Relaxed structures: TiNI

In TiNI, one I atom in 8 was replaced by Cl, Se or Br. All runs used one cell of 24 atoms, in which the atoms and the lattice relaxed.

Cl substituting for I in TiNI (Pmmn), 1 in 8, relaxed in PBE+D3(BJ) (GPAW):
{"group": "Fmm2", "cell": {"a": 7.878, "b": 13.879, "c": 17.681}, "sites": [["Cl", "4a", 0, 0, 0.018], ["I", "4a", 0, 0, 0.5405], ["I", "8c", 0, 0.2435, 0.0403], ["I", "16e", 0.2482, 0.125, 0.2118], ["N", "4a", 0, 0, 0.3574], ["N", "4a", 0, 0, 0.8534], ["N", "8c", 0, 0.2492, 0.8576], ["N", "16e", 0.2497, 0.1246, 0.395], ["Ti", "8b", 0.25, 0.25, 0.3366], ["Ti", "8c", 0, 0.1224, 0.9152], ["Ti", "8c", 0, 0.1255, 0.4164], ["Ti", "8d", 0.2484, 0, 0.3356]]}

Se substituting for I in TiNI (Pmmn), 1 in 8, relaxed in PBE+D3(BJ) (GPAW):
{"group": "Fmm2", "cell": {"a": 7.919, "b": 13.678, "c": 17.835}, "sites": [["I", "4a", 0, 0, 0.7901], ["I", "8c", 0, 0.2449, 0.2906], ["I", "16e", 0.249, 0.1252, 0.461], ["N", "4a", 0, 0, 0.1016], ["N", "4a", 0, 0, 0.604], ["N", "8c", 0, 0.2496, 0.6062], ["N", "16e", 0.2491, 0.124, 0.6455], ["Se", "4a", 0, 0, 0.2767], ["Ti", "8b", 0.25, 0.25, 0.0874], ["Ti", "8c", 0, 0.1167, 0.1665], ["Ti", "8c", 0, 0.1271, 0.6646], ["Ti", "8d", 0.2459, 0, 0.5857]]}

Br substituting for I in TiNI (Pmmn), 1 in 8, relaxed in PBE+D3(BJ) (GPAW):
{"group": "Fmm2", "cell": {"a": 7.878, "b": 13.947, "c": 17.653}, "sites": [["Br", "4a", 0, 0, 0.473], ["I", "4a", 0, 0, 0.9603], ["I", "8c", 0, 0.2463, 0.4604], ["I", "16e", 0.2486, 0.1249, 0.2884], ["N", "4a", 0, 0, 0.143], ["N", "4a", 0, 0, 0.6453], ["N", "8c", 0, 0.2495, 0.643], ["N", "16e", 0.2498, 0.1249, 0.1055], ["Ti", "8b", 0.25, 0.25, 0.1638], ["Ti", "8c", 0, 0.1237, 0.5852], ["Ti", "8c", 0, 0.1253, 0.0845], ["Ti", "8d", 0.2492, 0, 0.1643]]}
